Computed properties of Sr2Cu2BiSb (P-4m2)

Sr2Cu2BiSb was modelled from CaCuBi (F-43m) by making a 2 + 2 superlattice of Bi and Sb (001) planes, then replacing Ca by Sr.

The DFT code relaxed the cell in r2SCAN, with the DFT code's soft PAW datasets, plane waves to 500 eV, Gaussian smearing of 0.1 eV. A copy was also relaxed with the hybrid HSE06 and PBEsol.

Computing times, on virtual CPUs of a shared AMD EPYC server
Method | k-points | One run
r2SCAN | 7×7×2 | 93 s on 1 CPU
PBEsol | 7×7×2 | 57 s on 1 CPU
r2SCAN+SOC | 7×7×2 | 1.9 min on 2 CPUs
HSE06 | 7×7×2 | 68 s on 8 CPUs
HISS+SOC | 7×7×2 | 4.5 min on 16 CPUs
One run is the wall time to compute the 12-atom cell from scratch, at fixed geometry with those k-points, plus any analysis of its bands, orbitals and charges, which differs between methods.

A machine-learned potential finds that this structure, once disturbed, distorts and gains at least 26 meV per atom. Spin-orbit coupling is left out of the properties listed below, though the crystal holds Bi and Sb. The density of states is a broadened average over interpolated bands, and can be 20% or more from the value at the Fermi level itself.

data_Sr2Cu2BiSb
_symmetry_space_group_name_H-M 'P-4m2'
_symmetry_Int_Tables_number 115
_cell_length_a 4.83
_cell_length_b 4.83
_cell_length_c 13.661
_cell_angle_alpha 90
_cell_angle_beta 90
_cell_angle_gamma 90
loop_
_atom_site_label
_atom_site_fract_x
_atom_site_fract_y
_atom_site_fract_z
Sr1 0 0.5 0.1227
Sr2 0.5 0 0.3726
Cu1 0 0 0
Cu2 0 0 0.5
Cu3 0.5 0.5 0.2443
Sb1 0.5 0 0.1241
Bi1 0 0.5 0.3741

At 0 K, r2SCAN finds almost no stiffness against one strain, though PBEsol finds no imaginary vibration at the zone centre.

Band gap (eV): r2SCAN gives 0.10, HSE06 gives 0.32, PBEsol gives 0.00
Formation energy (eV/atom): r2SCAN gives −0.582, HSE06 gives −0.616, PBEsol gives −0.494
Volume per atom (Å³): r2SCAN gives 26.56, HSE06 gives 26.85, PBEsol gives 25.56
Bulk modulus (GPa): HSE06 gives 46, PBEsol gives 50
Density of states within 0.4 eV of E_F (states/eV per atom): PBEsol gives 0.08

The r2SCAN gap is so narrow that the bands may be crossed or inverted.